Relaxed structures: Li2CdSnS4

In Li2CdSnS4, one S atom in 16 (site 2 of 3) was replaced by Cl, As or Se. All runs used one cell of 32 atoms, in which the atoms and the lattice relaxed.

Li2CdSnS4 (Pmn21), relaxed in PBE (GPAW):
{"group": "Pmn2_1", "cell": {"a": 8.054, "b": 7.048, "c": 6.592}, "sites": [["Cd", "2a", 0, 0.1573, 0.8051], ["Li", "4b", 0.2482, 0.3305, 0.3057], ["S", "2a", 0, 0.1574, 0.195], ["S", "2a", 0, 0.8162, 0.6751], ["S", "4b", 0.2415, 0.6622, 0.1803], ["Sn", "2a", 0, 0.8304, 0.3073]]}

Cl substituting for S (site 2 of 3) in Li2CdSnS4 (Pmn21), 1 in 16, spin-polarized, relaxed in PBE (GPAW):
32
Lattice="0 7.1034 6.5478 0 -7.1985 6.648 8.0464 -0.0476 6.5979" pbc="T T T"
Cd 0 -1.269 1.587
S 0 1.22 2.095
Sn 0 1.167 4.536
Li 2.062 -2.358 4.626
Cd 4.081 1.104 4.581
S 0 -1.147 5.262
S 1.961 2.338 5.345
S 4.093 -1.307 5.453
Cl 0 5.589 5.465
Cd 0 -1.063 7.845
Li 2.066 2.303 7.806
Li 2.015 -4.814 7.906
Sn 4.01 -1.242 7.878
Li 6.031 2.337 7.856
S 4.036 1.06 8.607
S 0 1.363 8.598
S 2.038 -2.408 8.701
S 2.158 4.632 8.703
S 5.889 -2.519 8.753
Sn 0 1.228 11.098
Li 6.042 4.606 11.141
Li 2.005 -2.545 11.191
Li 5.985 -2.406 11.223
Cd 3.966 1.057 11.179
S 6.085 2.29 11.943
S 6.059 -4.718 12.05
S 1.987 2.433 12
S 3.953 -1.354 12.051
Li 5.981 2.255 14.404
Sn 4.037 -1.29 14.476
S 4.01 1.013 15.205
S 6.008 -2.455 15.299

As substituting for S (site 2 of 3) in Li2CdSnS4 (Pmn21), 1 in 16, spin-polarized, relaxed in PBE (GPAW):
32
Lattice="0 7.1096 6.6414 0 -7.1378 6.6716 7.9939 -0.0141 6.6565" pbc="T T T"
Cd 0 -1.094 1.336
S 0 1.321 2.22
Cd 4.042 1.113 4.616
Sn 0 1.198 4.634
Li 2.025 -2.312 4.687
S 0 -1.096 5.396
S 4.124 -1.282 5.512
S 1.959 2.352 5.493
Li 2.004 -4.789 7.92
Sn 4.043 -1.209 7.949
Li 5.99 2.334 7.905
Cd 0 -1.021 7.977
Li 2.026 2.378 7.978
S 2.063 -2.407 8.685
S 4.007 1.094 8.698
S 0 1.365 8.826
S 5.923 -2.412 8.874
S 2.071 4.712 8.858
Li 2.154 -2.64 11.086
Li 5.839 4.484 11.071
Li 5.969 -2.326 11.343
Cd 3.952 1.099 11.272
Sn 0 1.194 11.274
As 0 -1.282 12.03
S 6.057 -4.681 12.109
S 6.035 2.338 12.15
S 1.937 2.443 12.094
S 3.87 -1.296 12.168
Sn 3.951 -1.223 14.606
Li 5.968 2.364 14.635
S 5.931 -2.421 15.342
S 3.986 1.08 15.355

Se substituting for S (site 2 of 3) in Li2CdSnS4 (Pmn21), 1 in 16, relaxed in PBE (GPAW):
32
Lattice="0 7.0653 6.6092 0 -7.0774 6.6222 8.0682 -0.0061 6.6157" pbc="T T T"
Cd 0 -1.12 1.364
S 0 1.302 2.168
Li 1.997 -2.325 4.613
Cd 4.048 1.109 4.593
Sn 0 1.207 4.592
S 0 -1.097 5.337
S 1.96 2.373 5.429
S 4.021 -1.289 5.466
Li 2.028 -4.745 7.895
Sn 4.04 -1.201 7.891
Cd 0 -1.094 7.915
Li 2.041 2.339 7.902
Li 6.04 2.327 7.888
S 4.038 1.104 8.636
S 2.086 -2.392 8.703
S 5.965 -2.397 8.759
S 0 1.319 8.752
S 2.103 4.674 8.752
Li 5.956 4.655 11.15
Li 2.112 -2.417 11.156
Li 6.071 -2.331 11.229
Cd 4.02 1.103 11.209
Sn 0 1.216 11.181
Se 0 -1.209 11.931
S 6.119 -4.675 12.035
S 1.949 2.397 12.028
S 6.108 2.367 12.045
S 4.048 -1.295 12.081
Sn 4.029 -1.207 14.507
Li 6.027 2.333 14.518
S 5.982 -2.398 15.319
S 4.03 1.098 15.252
